Relaxed structures: SrFeO3

In SrFeO3, one Fe atom in 7 was replaced by Sc or Hf. All runs used one cell of 35 atoms, in which the atoms and the lattice relaxed.

Sc substituting for Fe in SrFeO3 (Pm-3m), 1 in 7, spin-polarized, relaxed in r2SCAN:
{"group": "R-3", "cell": {"a": 14.432, "c": 6.683}, "sites": [["Fe", "18f", 0.0486, 0.8095, 0.6644], ["O", "9d", 0, 0.5, 0.5], ["O", "18f", 0.0199, 0.4033, 0.8261], ["O", "18f", 0.0255, 0.8993, 0.8223], ["O", "18f", 0.0695, 0.2159, 0.4958], ["Sc", "3a", 0, 0, 0], ["Sr", "3b", 0, 0, 0.5], ["Sr", "18f", 0.048, 0.8077, 0.1677]]}

Sc substituting for Fe in SrFeO3 (Pm-3m), 1 in 7, spin-polarized, relaxed in PBEsol:
{"group": "R-3", "cell": {"a": 14.266, "c": 6.604}, "sites": [["Fe", "18f", 0.0487, 0.8087, 0.6635], ["O", "9d", 0, 0.5, 0.5], ["O", "18f", 0.022, 0.4027, 0.8322], ["O", "18f", 0.0243, 0.8981, 0.8225], ["O", "18f", 0.0738, 0.2166, 0.5], ["Sc", "3a", 0, 0, 0], ["Sr", "3b", 0, 0, 0.5], ["Sr", "18f", 0.0479, 0.808, 0.1679]]}

Sc substituting for Fe in SrFeO3 (Pm-3m), 1 in 7, spin-polarized, relaxed in HSE06:
{"group": "R-3", "cell": {"a": 14.451, "c": 6.694}, "sites": [["Fe", "18f", 0.0485, 0.8095, 0.667], ["O", "9d", 0, 0.5, 0.5], ["O", "18f", 0.0189, 0.4038, 0.8213], ["O", "18f", 0.0274, 0.9005, 0.8225], ["O", "18f", 0.0667, 0.2151, 0.4914], ["Sc", "3a", 0, 0, 0], ["Sr", "3b", 0, 0, 0.5], ["Sr", "18f", 0.0481, 0.8076, 0.1685]]}

Hf substituting for Fe in SrFeO3 (Pm-3m), 1 in 7, spin-polarized, relaxed in r2SCAN:
{"group": "R-3", "cell": {"a": 14.497, "c": 6.72}, "sites": [["Fe", "18f", 0.0495, 0.8092, 0.6637], ["Hf", "3a", 0, 0, 0], ["O", "9d", 0, 0.5, 0.5], ["O", "18f", 0.0204, 0.4041, 0.8241], ["O", "18f", 0.027, 0.9016, 0.824], ["O", "18f", 0.0676, 0.2154, 0.4943], ["Sr", "3b", 0, 0, 0.5], ["Sr", "18f", 0.0485, 0.8058, 0.1702]]}

Hf substituting for Fe in SrFeO3 (Pm-3m), 1 in 7, spin-polarized, relaxed in PBEsol:
{"group": "R-3", "cell": {"a": 14.317, "c": 6.632}, "sites": [["Fe", "18f", 0.0492, 0.8082, 0.6618], ["Hf", "3a", 0, 0, 0], ["O", "9d", 0, 0.5, 0.5], ["O", "18f", 0.0225, 0.4038, 0.8314], ["O", "18f", 0.025, 0.8995, 0.8235], ["O", "18f", 0.0716, 0.2159, 0.4991], ["Sr", "3b", 0, 0, 0.5], ["Sr", "18f", 0.0484, 0.8062, 0.1693]]}

Hf substituting for Fe in SrFeO3 (Pm-3m), 1 in 7, spin-polarized, relaxed in HSE06:
{"group": "R-3", "cell": {"a": 14.535, "c": 6.75}, "sites": [["Fe", "18f", 0.0501, 0.8098, 0.6673], ["Hf", "3a", 0, 0, 0], ["O", "9d", 0, 0.5, 0.5], ["O", "18f", 0.0188, 0.4049, 0.8142], ["O", "18f", 0.0307, 0.9041, 0.824], ["O", "18f", 0.0623, 0.2142, 0.487], ["Sr", "3b", 0, 0, 0.5], ["Sr", "18f", 0.0487, 0.8052, 0.1724]]}
